Relaxed structures: La2Ir3NiP4

One point defect at a time was put into La2Ir3NiP4: P-on-Ni antisite; La vacancy. The perfect cell has 40 atoms. Its lattice was held, and the atoms relaxed.

A neutral P-on-Ni antisite in La2Ir3NiP4 (P-4m2), 40-atom cell, relaxed in r2SCAN:
40
Lattice="0 8.435 0 -8.435 0 0 4.2175 4.2175 9.4652" pbc="T T T"
Ir -1.81 6.349 0.038
Ni -4.327 0.382 0.084
P -2.145 4.213 1.227
P -6.349 4.283 1.219
P -2.401 8.443 1.184
P -6.127 8.566 1.297
La -0.014 2.069 2.329
La -4.208 6.324 2.348
La -4.218 2.2 2.435
La 0.037 6.295 2.431
Ir -2.102 8.431 3.638
Ir -6.323 4.235 3.681
Ir -2.097 4.219 3.675
Ir -6.319 8.444 3.669
P -6.323 2.131 4.724
P -2.079 2.106 4.711
P -4.215 4.228 4.748
P 0.008 4.207 4.739
P -2.115 6.325 4.727
P -4.207 8.416 4.71
P -0.002 8.436 4.711
P 2.115 6.332 4.755
Ir -4.217 6.336 5.813
Ir -0.001 6.318 5.794
Ir -4.201 10.528 5.762
Ir 0.013 10.546 5.781
La -2.059 8.423 7.042
La -2.131 4.241 7.074
La 2.145 4.194 7.143
La 2.068 8.438 7.055
P -4.107 10.133 8.132
P -4.241 6.405 8.238
P -0.044 6.411 8.211
P 0.049 10.46 8.243
Ir 1.999 6.338 9.447
Ni 4.022 8.25 9.424
Ir -2.007 10.804 9.445
P -4.12 12.044 9.375
Ir -2.144 6.49 9.452
Ni -0.04 8.4 9.454

A neutral P-on-Ni antisite in La2Ir3NiP4 (P-4m2), 40-atom cell, relaxed in PBEsol:
40
Lattice="0 8.3486 0 -8.3486 0 0 4.1743 4.1743 9.4234" pbc="T T T"
Ni -4.267 0.242 0.021
Ir -1.816 6.276 0.024
P -2.125 4.168 1.225
P -6.296 4.253 1.199
P -2.357 8.355 1.2
P -6.067 8.474 1.287
La -0.012 2.048 2.324
La -4.167 6.253 2.345
La -4.176 2.164 2.405
La 0.028 6.245 2.414
Ir -6.261 4.193 3.636
Ir -2.077 4.176 3.64
Ir -2.08 8.347 3.607
Ir -6.254 8.361 3.637
P -6.258 2.112 4.703
P -2.058 2.085 4.695
P -4.175 4.183 4.718
P 0.006 4.168 4.713
P -2.093 6.261 4.706
P 2.094 6.268 4.726
P -4.163 8.334 4.697
P 0 8.357 4.698
Ir -4.174 6.268 5.804
Ir 0 6.256 5.779
Ir -4.157 10.427 5.758
Ir 0.015 10.443 5.781
La -2.108 4.195 7.039
La -2.031 8.341 7.018
La 2.05 8.353 7.03
La 2.119 4.16 7.09
P -4.066 10.028 8.106
P -4.201 6.326 8.203
P -0.041 6.321 8.175
P 0.064 10.424 8.222
Ir 1.985 6.263 9.407
Ir -2.11 6.398 9.413
Ni 4.02 8.168 9.412
Ni -0.026 8.341 9.419
Ir -2.025 10.664 9.405
P -4.111 12.012 9.364

A neutral La vacancy in La2Ir3NiP4 (P-4m2), 40-atom cell, relaxed in r2SCAN:
39
Lattice="0 8.435 0 -8.435 0 0 4.2175 4.2175 9.4652" pbc="T T T"
Ni -4.218 0.205 0.043
Ir -6.379 2.109 0.026
Ir -2.056 2.109 0.026
Ni -4.218 4.013 0.043
Ni 0 0.318 0.11
Ni 0 3.9 0.11
P -6.293 4.239 1.203
P -2.142 4.239 1.203
P -6.293 8.413 1.203
P -2.142 8.413 1.203
La -4.218 2.109 2.424
La -4.218 6.326 2.353
La 0 6.326 2.399
Ir -6.344 4.201 3.653
Ir -2.091 4.201 3.653
Ir -6.344 8.452 3.653
Ir -2.091 8.452 3.653
P -2.073 2.109 4.723
P 2.073 2.109 4.723
P -4.218 4.206 4.701
P 0 4.186 4.71
P -6.336 6.326 4.706
P -2.099 6.326 4.706
P -4.218 8.447 4.701
P 0 8.467 4.71
Ir -4.218 6.326 5.75
Ir 0 6.326 5.79
Ir -4.218 10.544 5.797
Ir 0 10.544 5.856
La -2.094 4.221 7.075
La 2.094 4.221 7.075
La -2.094 8.432 7.075
La 2.094 8.432 7.075
P -4.218 6.326 8.196
P -4.218 10.544 8.215
P 0 6.326 8.277
P 0 10.544 8.268
Ir -2.187 10.544 9.45
Ir 2.187 10.544 9.45

A neutral La vacancy in La2Ir3NiP4 (P-4m2), 40-atom cell, relaxed in PBEsol:
39
Lattice="0 8.3486 0 -8.3486 0 0 4.1743 4.1743 9.4234" pbc="T T T"
Ni -4.174 0.094 0.02
Ir -6.321 2.087 0.037
Ir -2.028 2.087 0.037
Ni -4.174 4.08 0.02
Ir -6.323 6.261 0.001
Ir -2.026 6.261 0.001
Ni 0 0.195 0.05
Ni 0 3.98 0.05
P -6.226 4.19 1.213
P -2.123 4.19 1.213
P -6.226 8.333 1.213
P -2.123 8.333 1.213
La -4.174 2.087 2.394
La -4.174 6.261 2.36
La 0 6.261 2.4
Ir -6.281 4.156 3.62
Ir -2.067 4.156 3.62
Ir -6.281 8.367 3.62
Ir -2.067 8.367 3.62
P -2.051 2.087 4.706
P 2.051 2.087 4.706
P 0 4.143 4.699
P -4.174 4.16 4.678
P -2.075 6.261 4.685
P 2.075 6.261 4.685
P -4.174 8.363 4.678
P 0 8.379 4.699
Ir -4.174 6.261 5.731
Ir 0 6.261 5.792
Ir -4.174 10.436 5.782
Ir 0 10.436 5.858
La -2.075 4.178 7.039
La 2.075 4.178 7.039
La -2.075 8.345 7.039
La 2.075 8.345 7.039
P -4.174 6.261 8.155
P -4.174 10.436 8.185
P 0 10.436 8.244
P 0 6.261 8.252
